Crystal record: Sc3ZnAlIn (I4/mmm)

Sc3ZnAlIn was modelled from Sc3ZnAl2 (P4/mmm) by replacing 50% of the Al by In in an ordered pattern.

We optimised the atoms and lattice with plane-wave r2SCAN, keeping the symmetry. For comparison we relaxed it with the hybrid HSE06 and PBEsol.

Computing times, on virtual CPUs of a shared AMD EPYC server
Method | k-points | One run
r2SCAN | 7×7×7 | 59 s on 1 CPU
PBEsol | 7×7×7 | 47 s on 1 CPU
r2SCAN+D3(BJ)+SOC | 7×7×7 | 1.9 min on 2 CPUs
HSE06 | 7×7×7 | 92 s on 12 CPUs
One run is the wall time to compute the 12-atom cell from scratch, at fixed geometry with those k-points, plus any analysis of its bands, orbitals and charges, which differs between methods.

HSE06 tends to make a metal's bands too wide and its moments too large, so a GGA is often nearer to measurement. The density of states is a broadened average over interpolated bands, and can be 20% or more from the value at the Fermi level itself.

The crystal is tetragonal (I4/mmm). Its primitive cell in extended XYZ format, in Å:
12
Lattice="0 4.7508 0 0 0 -4.7508 -10.644 -2.3754 2.3754" pbc="T T T"
In -1.869 0 -2.375
In -8.775 0 -2.375
Al -1.867 2.375 0
Al -8.777 2.375 0
Sc 0 0 0
Sc 0 2.375 -2.375
Sc -3.702 0 0
Sc -3.702 2.375 -2.375
Sc -6.942 0 0
Sc -6.942 2.375 -2.375
Zn -5.322 0 -2.375
Zn -5.322 2.375 0

Formation energy (eV/atom): r2SCAN gives −0.481, HSE06 gives −0.465, PBEsol gives −0.447
Volume per atom (Å³): r2SCAN gives 20.02, HSE06 gives 20.15, PBEsol gives 19.49
Bulk modulus (GPa): PBEsol gives 80
Density of states within 0.4 eV of E_F (states/eV per atom): r2SCAN gives 0.57, HSE06 gives 0.42, PBEsol gives 0.63
Shear modulus (GPa): PBEsol gives 44
Debye temperature from elasticity (K): PBEsol gives 369

It has no band gap in r2SCAN, and the states at the Fermi level are mainly Sc d. It has none in HSE06 either.

At 0 K, r2SCAN finds no imaginary vibration at the zone centre. Its r2SCAN energy of mixing from Sc3ZnAl2 and Sc3ZnIn2 in the P4/mmm structure is +14 meV/atom.